Relaxed structures: CoAgCu6

In CoAgCu6, every Cu atom was replaced by Ni or Ru. Each began in the structure of CoAgCu6, and the atoms and the lattice relaxed within its symmetry.

CoAgCu6 (P2/m), spin-polarized, relaxed in PBEsol:
{"group": "P2/m", "cell": {"a": 4.487, "b": 2.552, "c": 8.471, "beta": 100.17}, "sites": [["Ag", "1a", 0, 0, 0], ["Co", "1e", 0.5, 0.5, 0], ["Cu", "1f", 0, 0.5, 0.5], ["Cu", "1g", 0.5, 0, 0.5], ["Cu", "2m", 0.257, 0, 0.7466], ["Cu", "2n", 0.2574, 0.5, 0.2602]]}

CoAgCu6 (P2/m), spin-polarized, relaxed in HSE06:
{"group": "P2/m", "cell": {"a": 4.592, "b": 2.636, "c": 8.675, "beta": 100.22}, "sites": [["Ag", "1a", 0, 0, 0], ["Co", "1e", 0.5, 0.5, 0], ["Cu", "1f", 0, 0.5, 0.5], ["Cu", "1g", 0.5, 0, 0.5], ["Cu", "2m", 0.2555, 0, 0.7427], ["Cu", "2n", 0.2568, 0.5, 0.2613]]}

CoAgNi6 (P2/m), spin-polarized, relaxed in PBEsol:
{"group": "P2/m", "cell": {"a": 4.374, "b": 2.518, "c": 8.276, "beta": 100.11}, "sites": [["Ag", "1a", 0, 0, 0], ["Co", "1e", 0.5, 0.5, 0], ["Ni", "1f", 0, 0.5, 0.5], ["Ni", "1g", 0.5, 0, 0.5], ["Ni", "2m", 0.258, 0, 0.7444], ["Ni", "2n", 0.2612, 0.5, 0.263]]}

CoAgRu6 (P2/m), held on the lattice of CoAgCu6, spin-polarized, relaxed in r2SCAN:
{"group": "P2/m", "cell": {"a": 4.499, "b": 2.605, "c": 8.533, "beta": 100.56}, "sites": [["Ag", "1a", 0, 0, 0], ["Co", "1e", 0.5, 0.5, 0], ["Ru", "1f", 0, 0.5, 0.5], ["Ru", "1g", 0.5, 0, 0.5], ["Ru", "2m", 0.2599, 0, 0.7509], ["Ru", "2n", 0.2558, 0.5, 0.2561]]}

CoAgRu6 (P2/m), held on the lattice of CoAgCu6, spin-polarized, relaxed in PBEsol:
{"group": "P2/m", "cell": {"a": 4.487, "b": 2.552, "c": 8.471, "beta": 100.17}, "sites": [["Ag", "1a", 0, 0, 0], ["Co", "1e", 0.5, 0.5, 0], ["Ru", "1f", 0, 0.5, 0.5], ["Ru", "1g", 0.5, 0, 0.5], ["Ru", "2m", 0.2608, 0, 0.752], ["Ru", "2n", 0.2563, 0.5, 0.2551]]}

CoAgRu6 (P2/m), held on the lattice of CoAgCu6, spin-polarized, relaxed in HSE06:
{"group": "P2/m", "cell": {"a": 4.593, "b": 2.636, "c": 8.675, "beta": 100.2}, "sites": [["Ag", "1a", 0, 0, 0], ["Co", "1e", 0.5, 0.5, 0], ["Ru", "1f", 0, 0.5, 0.5], ["Ru", "1g", 0.5, 0, 0.5], ["Ru", "2m", 0.2545, 0, 0.7448], ["Ru", "2n", 0.2606, 0.5, 0.2588]]}
